Relaxed structures: Cu2HgGeS4

In Cu2HgGeS4, one Cu atom in 8 was replaced by Be or B. All runs used one cell of 32 atoms, in which the atoms and the lattice relaxed.

Cu2HgGeS4 (I-42m), relaxed in PBEsol0+SOC:
{"group": "I-42m", "cell": {"a": 5.435, "c": 10.483}, "sites": [["Cu", "4d", 0, 0.5, 0.25], ["Ge", "2b", 0, 0, 0.5], ["Hg", "2a", 0, 0, 0], ["S", "8i", 0.2265, 0.2265, 0.6323]]}

Be substituting for Cu in Cu2HgGeS4 (I-42m), 1 in 8, relaxed in r2SCAN:
{"group": "I-4", "cell": {"a": 7.841, "c": 20.703}, "sites": [["Be", "2a", 0, 0, 0], ["Cu", "2b", 0, 0, 0.5], ["Cu", "2c", 0, 0.5, 0.25], ["Cu", "2d", 0, 0.5, 0.75], ["Cu", "4e", 0, 0, 0.2539], ["Cu", "4f", 0, 0.5, 0.5012], ["Ge", "8g", 0.2417, 0.7499, 0.8763], ["Hg", "8g", 0.2458, 0.751, 0.6267], ["S", "8g", 0.0218, 0.2368, 0.0537], ["S", "8g", 0.0227, 0.7524, 0.8057], ["S", "8g", 0.0249, 0.25, 0.5564], ["S", "8g", 0.0299, 0.7456, 0.3096]]}

Be substituting for Cu in Cu2HgGeS4 (I-42m), 1 in 8, relaxed in PBEsol:
{"group": "I-4", "cell": {"a": 7.741, "c": 20.781}, "sites": [["Be", "2a", 0, 0, 0], ["Cu", "2b", 0, 0, 0.5], ["Cu", "2c", 0, 0.5, 0.25], ["Cu", "2d", 0, 0.5, 0.75], ["Cu", "4e", 0, 0, 0.2539], ["Cu", "4f", 0, 0.5, 0.5013], ["Ge", "8g", 0.2426, 0.7496, 0.8759], ["Hg", "8g", 0.2482, 0.7492, 0.6259], ["S", "8g", 0.0192, 0.2387, 0.0528], ["S", "8g", 0.02, 0.7525, 0.8048], ["S", "8g", 0.0211, 0.2495, 0.5561], ["S", "8g", 0.0251, 0.746, 0.3087]]}

Be substituting for Cu in Cu2HgGeS4 (I-42m), 1 in 8, relaxed in HSE06:
{"group": "I-4", "cell": {"a": 7.862, "c": 20.846}, "sites": [["Be", "2a", 0, 0, 0], ["Cu", "2b", 0, 0, 0.5], ["Cu", "2c", 0, 0.5, 0.25], ["Cu", "2d", 0, 0.5, 0.75], ["Cu", "4e", 0, 0, 0.2542], ["Cu", "4f", 0, 0.5, 0.5008], ["Ge", "8g", 0.2409, 0.7506, 0.8768], ["Hg", "8g", 0.2451, 0.7511, 0.6269], ["S", "8g", 0.0216, 0.2334, 0.0545], ["S", "8g", 0.0224, 0.7526, 0.8075], ["S", "8g", 0.0255, 0.2506, 0.5577], ["S", "8g", 0.0304, 0.7448, 0.3117]]}

B substituting for Cu in Cu2HgGeS4 (I-42m), 1 in 8, relaxed in r2SCAN:
32
Lattice="5.6704 5.3591 0.2111 -5.6459 5.3345 -0.1525 0.3643 5.4037 10.5666" pbc="T T T"
Ge -2.797 7.944 -0.016
Hg -0.029 5.4 0.18
Ge 2.642 8.104 0.158
S -1.922 4.067 1.445
S -4.146 6.606 1.366
S -1.547 9.186 1.378
S 1.638 6.73 1.62
Cu -0.36 7.47 2.226
B -3.059 5.34 2.444
Cu 3.053 5.411 2.897
Cu 0.494 2.579 3.077
S -1.746 6.2 3.459
S 1.468 9.557 3.778
S 1.474 4.285 4.059
S 4.53 6.66 4.119
Hg -2.559 8.062 5.068
Ge 0.285 5.931 5.338
Ge 0.257 10.8 5.294
Hg 3.176 8.397 5.662
S -0.889 9.357 6.599
S 1.539 11.893 6.8
S 1.869 6.643 6.935
S 4.797 9.737 6.984
Cu -2.325 10.622 7.85
Cu 0.312 13.451 7.917
Cu 0.428 8.036 7.995
Cu 3.089 10.749 8.115
S -3.822 9.281 8.971
S -1.319 6.981 9.122
S -1.153 12.143 9.151
S 1.845 9.247 9.394
Hg 5.869 10.796 10.594

B substituting for Cu in Cu2HgGeS4 (I-42m), 1 in 8, relaxed in PBEsol:
32
Lattice="5.6031 5.3024 0.1961 -5.5821 5.2814 -0.1393 0.3336 5.3466 10.5204" pbc="T T T"
Ge -2.761 7.865 -0.019
Ge 2.619 8.015 0.135
Hg -0.038 5.347 0.196
S -4.114 6.533 1.385
S -1.515 9.107 1.398
S -1.876 4.021 1.472
S 1.619 6.648 1.628
Cu -0.349 7.409 2.247
B -3.033 5.276 2.434
Cu 3.01 5.343 2.874
Cu 0.473 2.548 3.061
S -1.723 6.135 3.466
S 1.431 9.432 3.741
S 1.439 4.246 4.033
S 4.441 6.606 4.077
Hg -2.566 7.966 5.06
Ge 0.241 5.891 5.319
Ge 0.231 10.692 5.279
Hg 3.089 8.343 5.556
S -0.913 9.237 6.589
S 1.522 11.779 6.796
S 1.85 6.594 6.893
S 4.704 9.617 6.935
Cu -2.305 10.521 7.818
Cu 0.293 13.32 7.884
Cu 0.402 7.938 7.957
Cu 3.033 10.62 8.082
S -3.802 9.212 8.91
S -1.312 6.879 9.056
S -1.139 12.011 9.09
S 1.773 9.165 9.331
Hg 5.79 10.679 10.558

B substituting for Cu in Cu2HgGeS4 (I-42m), 1 in 8, relaxed in PBEsol0+SOC:
32
Lattice="5.5965 5.2745 0.1974 -5.5875 5.2664 -0.1415 0.3315 5.3238 10.4966" pbc="T T T"
Ge -2.775 7.829 -0.003
Hg -0.042 5.294 0.203
Ge 2.607 7.98 0.156
S -4.112 6.497 1.328
S -1.548 9.077 1.357
S -1.893 4.003 1.454
S 1.586 6.63 1.575
Cu -0.346 7.439 2.301
B -3.047 5.262 2.429
Cu 3.01 5.348 2.864
Cu 0.479 2.572 3.012
S -1.76 6.125 3.454
S 1.432 9.39 3.752
S 1.451 4.243 4.04
S 4.475 6.573 4.089
Hg -2.626 7.914 5.029
Ge 0.216 10.614 5.24
Ge 0.277 5.89 5.277
Hg 3.159 8.234 5.636
S -0.938 9.184 6.497
S 1.47 11.703 6.726
S 1.844 6.554 6.874
S 4.714 9.622 6.892
Cu -2.3 10.465 7.803
Cu 0.256 13.267 7.848
Cu 0.398 7.937 7.92
Cu 3.023 10.585 8.065
S -3.803 9.157 8.944
S -1.313 6.882 9.1
S -1.153 11.962 9.146
S 1.784 9.109 9.363
Hg 5.758 10.596 10.5

B substituting for Cu in Cu2HgGeS4 (I-42m), 1 in 8, relaxed in HSE06:
32
Lattice="5.6797 5.3795 0.2007 -5.6806 5.3828 -0.1718 0.3586 5.4079 10.6291" pbc="T T T"
Ge -2.84 8.009 -0.034
Hg -0.05 5.427 0.154
Ge 2.632 8.159 0.163
S -4.167 6.655 1.308
S -1.602 9.275 1.321
S -1.955 4.127 1.437
S 1.594 6.786 1.573
Cu -0.386 7.603 2.257
B -3.102 5.404 2.427
Cu 3.037 5.469 2.897
Cu 0.498 2.601 3.074
S -1.787 6.262 3.441
S 1.452 9.635 3.727
S 1.498 4.298 4.091
S 4.561 6.683 4.16
Hg -2.632 8.071 5.062
Ge 0.257 10.817 5.247
Ge 0.285 5.94 5.31
Hg 3.365 8.201 5.943
S -0.918 9.389 6.534
S 1.497 11.928 6.764
S 1.819 6.616 6.99
S 4.821 9.817 7.022
Cu -2.345 10.644 7.868
Cu 0.284 13.511 7.929
Cu 0.398 8.103 8
Cu 3.07 10.807 8.151
S -3.846 9.31 9.062
S -1.328 7.031 9.23
S -1.189 12.203 9.235
S 1.835 9.271 9.474
Hg 5.854 10.799 10.616
